Crystal record: Al2MoC2 (P-6m2)

This crystal was modelled from Ti2MoC2 (P-6m2; itself made from Ti3C2 by substitution) by replacing Ti by Al.

How was it computed?
VASP relaxed the cell in r2SCAN, with PBE PAW potentials (C, Al, Mo_sv), a 520 eV cutoff, Gaussian smearing of 0.1 eV. That geometry also served for the hybrid HSE06 (VASP). A copy was also relaxed with PBEsol (GPAW) and the machine-learned potential PET-OMAD-S.

Computing times, on virtual CPUs of a shared Intel Xeon server
Method | k-points | One run
r2SCAN (VASP) | 12×12×2 | not given
r2SCAN (GPAW) | 12×12×2 | 3.3 min on 4 CPUs
PBEsol (GPAW) | 12×12×2 | 97 s on 2 CPUs
rSCAN (VASP) | 12×12×2 | not given
HSE06 (VASP) | 12×12×2 | not given
PET-OMAD-S | n/a | under 1 s on 1 CPU
One run is the wall time to compute the 10-atom cell from scratch, at fixed geometry with those k-points, plus any analysis of its bands, orbitals and charges, which differs between methods. HSE06 (VASP) takes its exact exchange from every second k-point along each axis.

A machine-learned potential finds that this structure, once disturbed, distorts and gains at least 55 meV per atom. The formation energy's elemental references include diamond-cubic C. HSE06 tends to make a metal's bands too wide and its moments too large, so a GGA is often nearer to measurement. The density of states is a broadened average over interpolated bands, and can be 20% or more from the value at the Fermi level itself.

Where are the atoms?
Hexagonal, P-6m2 (No. 187), with a = 3.097 Å, c = 14.152 Å
C 2i (2/3, 1/3, 0.3386), 2h (1/3, 2/3, 0.1607)
Al 2h (1/3, 2/3, 0.4063), 2g (0, 0, 0.2595)
Mo 2i (2/3, 1/3, 0.0876)

What does the calculation predict?
Formation energy (eV/atom): r2SCAN gives 0.102, PBEsol gives 0.194, PET-OMAD-S gives 0.180
Volume per atom (Å³): r2SCAN gives 11.75, PBEsol gives 11.67, PET-OMAD-S gives 11.58
Density of states at E_F (states/eV per atom): r2SCAN gives 0.38, HSE06 gives 0.27, PBEsol gives 0.43

It has no band gap in r2SCAN, and the states at the Fermi level are mainly Mo d. It has none in HSE06 either. RPA@r2SCAN in the program VASP has no result, as it didn't converge within the allowed steps.

What is known of its stability?
At 0 K, PET-OMAD-S finds it unstable, with imaginary vibration at the zone centre (down to 75i cm⁻¹). In r2SCAN it is unstable against its elements.